Relaxed structures: SrPd2In

Films of SrPd2In were cut with (10-10) or (11-20) faces. Each has the bulk's composition, and bare surfaces. Indices refer to the conventional cell of the ordered crystal (R-3m). The in-plane lattice was held at the bulk's, and all atoms relaxed.

SrPd2In (R-3m), relaxed in PBEsol:
{"group": "R-3m", "cell": {"a": 4.596, "c": 15.231}, "sites": [["In", "3b", 0, 0, 0.5], ["Pd", "6c", 0, 0, 0.1994], ["Sr", "3a", 0, 0, 0]]}

SrPd2In (R-3m), relaxed in r2SCAN+SOC:
{"group": "R-3m", "cell": {"a": 4.627, "c": 15.484}, "sites": [["In", "3b", 0, 0, 0.5], ["Pd", "6c", 0, 0, 0.1986], ["Sr", "3a", 0, 0, 0]]}

The (10-10) surface of SrPd2In (R-3m), 8.0 Å film, relaxed in r2SCAN:
24
Lattice="15.4785 0 0 0 4.6274 0 0 0 19.6337" pbc="T T F"
Sr 5.076 2.314 6.68
Pd 8.109 2.314 6.737
In 13.68 2.314 6.784
Pd 0.836 2.314 6.991
In 1.926 0 7.825
Pd 7.249 0 7.825
Sr 10.367 0 7.845
Pd 14.503 0 7.917
Pd 2.946 2.314 8.924
Pd 12.377 2.314 9.066
In 7.708 2.314 9.333
Sr 5.054 0 9.827
Sr 0.105 2.314 9.807
In 12.93 0 10.301
Pd 8.261 0 10.568
Pd 2.213 0 10.71
Pd 6.135 2.314 11.717
In 3.233 2.314 11.808
Sr 10.271 2.314 11.789
Pd 13.388 2.314 11.809
Pd 4.323 0 12.643
In 6.958 0 12.849
Pd 12.529 0 12.896
Sr 0.083 0 12.954

The (10-10) surface of SrPd2In (R-3m), 8.0 Å film, relaxed in PBEsol:
24
Lattice="15.2297 0 0 0 4.5961 0 0 0 19.6337" pbc="T T F"
Sr 5.012 2.298 6.717
Pd 8.003 2.298 6.732
In 13.431 2.298 6.789
Pd 0.811 2.298 7.027
Pd 7.157 0 7.819
Sr 10.224 0 7.837
In 1.874 0 7.859
Pd 14.212 0 7.943
Pd 2.902 2.298 8.939
Pd 12.165 2.298 9.079
In 7.618 2.298 9.315
Sr 5 0 9.823
Sr 0.077 2.298 9.811
In 12.689 0 10.319
Pd 8.142 0 10.554
Pd 2.174 0 10.695
Pd 6.094 2.298 11.691
In 3.203 2.298 11.775
Sr 10.082 2.298 11.797
Pd 13.149 2.298 11.815
Pd 4.265 0 12.607
In 6.876 0 12.845
Sr 0.065 0 12.917
Pd 12.303 0 12.902

The (11-20) surface of SrPd2In (R-3m), 11.5 Å film, relaxed in r2SCAN:
20
Lattice="7.4276 -0.034 0 -1.6366 5.5749 0 0 0 22.1919" pbc="T T F"
In -0.818 2.787 6.472
Sr 2.896 2.77 6.498
Pd 4.991 0.588 6.551
Pd 0.8 4.953 6.551
Sr 0 0 8.71
In 3.714 -0.017 8.802
Pd 5.262 2.238 8.803
Pd 0.529 3.303 8.803
Pd 5.036 0.536 11.096
In -0.818 2.787 11.096
Sr 2.896 2.77 11.096
Pd 0.755 5.005 11.096
In 3.714 -0.017 13.39
Pd 5.262 2.238 13.389
Pd 0.529 3.303 13.389
Sr 0 0 13.482
Pd 4.991 0.588 15.641
Pd 0.8 4.953 15.641
In -0.818 2.787 15.72
Sr 2.896 2.77 15.694

The (11-20) surface of SrPd2In (R-3m), 11.5 Å film, relaxed in PBEsol:
20
Lattice="7.3442 0.001 0 -1.5923 5.5025 0 0 0 22.1919" pbc="T T F"
In -0.796 2.751 6.488
Sr 2.876 2.752 6.529
Pd 4.945 0.593 6.58
Pd 0.807 4.91 6.58
Sr 0 0 8.721
In 3.672 0 8.821
Pd 5.21 2.242 8.814
Pd 0.542 3.262 8.814
Pd 4.991 0.548 11.096
In -0.796 2.751 11.096
Sr 2.876 2.752 11.096
Pd 0.76 4.955 11.096
In 3.672 0 13.371
Pd 5.21 2.242 13.378
Pd 0.542 3.262 13.378
Sr 0 0 13.471
Pd 4.945 0.593 15.612
Pd 0.807 4.91 15.612
In -0.796 2.751 15.704
Sr 2.876 2.752 15.663

The (11-20) surface of SrPd2In (R-3m), 11.5 Å film, relaxed in r2SCAN+SOC:
20
Lattice="7.4282 -0.0357 0 -1.638 5.5759 0 0 0 22.1919" pbc="T T F"
In -0.819 2.788 6.473
Sr 2.895 2.77 6.499
Pd 4.99 0.588 6.552
Pd 0.8 4.952 6.552
Sr 0 0 8.71
In 3.714 -0.018 8.802
Pd 5.264 2.235 8.803
Pd 0.526 3.305 8.803
Pd 5.034 0.537 11.096
In -0.819 2.788 11.096
Sr 2.895 2.77 11.096
Pd 0.756 5.003 11.096
In 3.714 -0.018 13.39
Pd 5.264 2.235 13.389
Pd 0.526 3.305 13.389
Sr 0 0 13.482
Pd 4.99 0.588 15.64
Pd 0.8 4.952 15.64
In -0.819 2.788 15.719
Sr 2.895 2.77 15.693
